Orthorhombic RuSeTe from first principles

The starting structure is that of RuTe2 (Pnnm), with half of the Te replaced by Se in one ordered arrangement.

VASP relaxed the cell in PBE, with PBE PAW potentials (Se, Ru_pv, Te), a 450 eV cutoff, Gaussian smearing of 0.02 eV. That geometry also served for the hybrid HSE06 (VASP) and rSCAN (VASP). A copy was also relaxed with the machine-learned potential PET-OMAD-S.

Computing times, on virtual CPUs of a shared server
Method | k-points | One run
PBE (VASP) | 7×5×4 | 56 s on 1 CPU
rSCAN (VASP) | 7×5×4 | 3 min on 1 CPU
HSE06 (VASP) | 4×3×2 | 8.7 min on 2 CPUs
PET-OMAD-S | n/a | under 1 s on 1 CPU
One run is the wall time to compute the 6-atom cell from scratch, at fixed geometry with those k-points, plus any analysis of its bands, orbitals and charges, which differs between methods.

The HSE06 k-mesh misses a band edge, which was reached by a step of 0.49 eV along the PBE bands. Spin-orbit coupling is left out of the properties listed below, though the crystal holds Te. In PBE, the valence edge lies off the points of symmetry and was only roughly located, which at times puts the hole mass 10% or more off.

Orthorhombic, Pmn21 (No. 31), with a = 3.939 Å, b = 5.129 Å, c = 6.249 Å
Se 2a (0, 0.964, 0.369)
Ru 2a (0, 0.761, 0.001)
Te 2a (0, 0.533, 0.629)

Property | Method and value
Band gap (eV) | PBE gives 0.43, HSE06 gives 1.33, rSCAN gives 0.68
Formation energy (eV/atom) | PBE gives −0.343, PET-OMAD-S gives −0.362
Volume per atom (Å³) | PBE gives 21.04, PET-OMAD-S gives 20.31
Bulk modulus (GPa) | PBE gives 117, PET-OMAD-S gives 120
Harmonic-mean electron mass (m_e) | PBE gives 0.720, rSCAN gives 0.779
Harmonic-mean hole mass (m_e) | PBE gives 0.58, rSCAN gives 0.60
Shear modulus (GPa) | PBE gives 72, PET-OMAD-S gives 61
Debye temperature from elasticity (K) | PBE gives 357, PET-OMAD-S gives 327
Highest TO phonon at Γ (cm⁻¹) | PBE gives 246, PET-OMAD-S gives 251

In PBE the gap is indirect; the valence edge is mainly Ru d, Se p and Te p; the conduction edge is mainly Ru d.

At 0 K, PBE finds no imaginary vibration at the zone centre.